Relaxed structures: Ca2Mg2SiGe

The Ge and Si atoms of Ca2Mg2SiGe were arranged in different patterns on the sites that they share. All patterns used one cell of 24 atoms with 8 of these sites, and the atoms and the lattice relaxed.

Ca2Mg2SiGe (Pmc21), relaxed in HSE06 (VASP):
{"group": "Pmc2_1", "cell": {"a": 4.436, "b": 8.324, "c": 7.492}, "sites": [["Ca", "2a", 0, 0.0697, 0.5197], ["Ca", "2b", 0.5, 0.4308, 0.4808], ["Ge", "2b", 0.5, 0.1348, 0.23], ["Mg", "2a", 0, 0.3148, 0.1426], ["Mg", "2b", 0.5, 0.1887, 0.8557], ["Si", "2a", 0, 0.3656, 0.7711]]}

Ca2Mg2SiGe (Cm), relaxed in PBEsol (VASP):
{"group": "Cm", "cell": {"a": 14.806, "b": 8.822, "c": 11.097, "beta": 131.8}, "sites": [["Ca", "2a", 0.2931, 0, 0.8184], ["Ca", "2a", 0.2943, 0.5, 0.8201], ["Ca", "2a", 0.4751, 0, 0.6813], ["Ca", "2a", 0.4753, 0.5, 0.6815], ["Ca", "4b", 0.2744, 0.2493, 0.3186], ["Ca", "4b", 0.4552, 0.2501, 0.1808], ["Ge", "2a", 0.0661, 0.5, 0.1156], ["Ge", "2a", 0.4506, 0.5, 0.3841], ["Ge", "4b", 0.2988, 0.25, 0.616], ["Mg", "2a", 0.1649, 0.5, 0.4369], ["Mg", "2a", 0.165, 0, 0.4357], ["Mg", "2a", 0.228, 0.5, 0.0619], ["Mg", "2a", 0.2288, 0, 0.0632], ["Mg", "4b", 0.0215, 0.2492, 0.9374], ["Mg", "4b", 0.0837, 0.251, 0.5637], ["Si", "2a", 0.0674, 0, 0.116], ["Si", "2a", 0.4512, 0, 0.3838], ["Si", "4b", 0.182, 0.25, 0.8841]]}

Ca2Mg2SiGe (Cm), relaxed in r2SCAN (VASP):
{"group": "Cm", "cell": {"a": 14.971, "b": 8.866, "c": 11.167, "beta": 132.03}, "sites": [["Ca", "2a", 0.2932, 0, 0.8185], ["Ca", "2a", 0.2941, 0.5, 0.8198], ["Ca", "2a", 0.4748, 0, 0.6813], ["Ca", "2a", 0.475, 0.5, 0.6814], ["Ca", "4b", 0.2745, 0.2497, 0.3186], ["Ca", "4b", 0.4554, 0.25, 0.1809], ["Ge", "2a", 0.0664, 0.5, 0.1139], ["Ge", "2a", 0.4527, 0.5, 0.3859], ["Ge", "4b", 0.2967, 0.2501, 0.6142], ["Mg", "2a", 0.1638, 0.5, 0.4363], ["Mg", "2a", 0.164, 0, 0.4353], ["Mg", "2a", 0.2275, 0.5, 0.0624], ["Mg", "2a", 0.2282, 0, 0.0637], ["Mg", "4b", 0.022, 0.2493, 0.9369], ["Mg", "4b", 0.0848, 0.2508, 0.5642], ["Si", "2a", 0.0675, 0, 0.1141], ["Si", "2a", 0.4533, 0, 0.3859], ["Si", "4b", 0.1819, 0.25, 0.886]]}

Ca2Mg2SiGe (Pmn21), relaxed in HSE06 (VASP):
{"group": "Pmn2_1", "cell": {"a": 4.435, "b": 7.491, "c": 8.324}, "sites": [["Ca", "2a", 0, 0.2701, 0.6806], ["Ca", "2a", 0, 0.7687, 0.8194], ["Ge", "2a", 0, 0.0199, 0.1154], ["Mg", "2a", 0, 0.3949, 0.063], ["Mg", "2a", 0, 0.892, 0.4368], ["Si", "2a", 0, 0.5212, 0.3847]]}

Ca2Mg2SiGe (Pmn21), relaxed in PBEsol (VASP):
{"group": "Pmn2_1", "cell": {"a": 4.411, "b": 7.403, "c": 8.274}, "sites": [["Ca", "2a", 0, 0.27, 0.6811], ["Ca", "2a", 0, 0.7687, 0.8189], ["Ge", "2a", 0, 0.0177, 0.1159], ["Mg", "2a", 0, 0.3959, 0.0631], ["Mg", "2a", 0, 0.8934, 0.4369], ["Si", "2a", 0, 0.5194, 0.3841]]}

Ca2Mg2SiGe (Pmn21), relaxed in r2SCAN (VASP):
{"group": "Pmn2_1", "cell": {"a": 4.433, "b": 7.485, "c": 8.294}, "sites": [["Ca", "2a", 0, 0.2694, 0.6811], ["Ca", "2a", 0, 0.7687, 0.8189], ["Ge", "2a", 0, 0.0199, 0.1141], ["Mg", "2a", 0, 0.3942, 0.0636], ["Mg", "2a", 0, 0.8919, 0.4363], ["Si", "2a", 0, 0.5215, 0.386]]}

Ca2Mg2SiGe (P21/m), relaxed in HSE06 (VASP):
{"group": "P2_1/m", "cell": {"a": 7.491, "b": 4.435, "c": 8.324, "beta": 90.12}, "sites": [["Ca", "2e", 0.0196, 0.25, 0.3186], ["Ca", "2e", 0.4808, 0.75, 0.8201], ["Ge", "2e", 0.2699, 0.25, 0.6157], ["Mg", "2e", 0.1427, 0.25, 0.9382], ["Mg", "2e", 0.3558, 0.75, 0.4355], ["Si", "2e", 0.2288, 0.75, 0.115]]}

Ca2Mg2SiGe (P21/m), relaxed in PBEsol (VASP):
{"group": "P2_1/m", "cell": {"a": 7.403, "b": 4.411, "c": 8.273, "beta": 90.1}, "sites": [["Ca", "2e", 0.0195, 0.25, 0.3182], ["Ca", "2e", 0.4808, 0.75, 0.8196], ["Ge", "2e", 0.2678, 0.25, 0.6161], ["Mg", "2e", 0.1441, 0.25, 0.938], ["Mg", "2e", 0.3548, 0.75, 0.4357], ["Si", "2e", 0.2307, 0.75, 0.1157]]}

Ca2Mg2SiGe (P21/m), relaxed in r2SCAN (VASP):
{"group": "P2_1/m", "cell": {"a": 7.485, "b": 4.433, "c": 8.294, "beta": 90.11}, "sites": [["Ca", "2e", 0.019, 0.25, 0.3184], ["Ca", "2e", 0.4808, 0.75, 0.8194], ["Ge", "2e", 0.27, 0.25, 0.6142], ["Mg", "2e", 0.1425, 0.25, 0.9374], ["Mg", "2e", 0.3564, 0.75, 0.4352], ["Si", "2e", 0.2286, 0.75, 0.1139]]}
